Relaxed structures: In2SeS

In a sheet of In2SeS, every In atom was replaced by Al or Ga. Each began in the structure of In2SeS, and the atoms and the in-plane lattice relaxed within its symmetry.

A sheet of In2SeS, relaxed in r2SCAN (GPAW):
4
Lattice="3.9477 0 0 -1.9739 3.4188 0 0 0 18.2601" pbc="T T F"
Se 0 0 6.518
In 0 2.279 7.829
In 0 2.279 10.62
S 0 0 11.75

A sheet of In2SeS, relaxed in PBEsol (SIESTA):
4
Lattice="3.9424 0 0 -1.9712 3.4142 0 0 0 18.2601" pbc="T T F"
Se 0 0 6.486
In 0 2.276 7.832
In 0 2.276 10.616
S 0 0 11.783

A sheet of Al2SeS, relaxed in r2SCAN (GPAW):
4
Lattice="3.6682 0 0 -1.8341 3.1768 0 0 0 17.842" pbc="T T F"
Se 0 0 6.533
Al 0 2.118 7.717
Al 0 2.118 10.302
S 0 0 11.303

A sheet of Al2SeS, relaxed in PBEsol (SIESTA):
4
Lattice="3.6411 0 0 -1.8205 3.1533 0 0 0 17.842" pbc="T T F"
Se 0 0 6.479
Al 0 2.102 7.715
Al 0 2.102 10.303
S 0 0 11.358

A sheet of Ga2SeS, relaxed in PBE (VASP):
4
Lattice="3.7201 0 0 -1.86 3.2217 0 0 0 17.6946" pbc="T T F"
Se 0 0 6.48
Ga 0 2.148 7.697
Ga 0 2.148 10.167
S 0 0 11.21
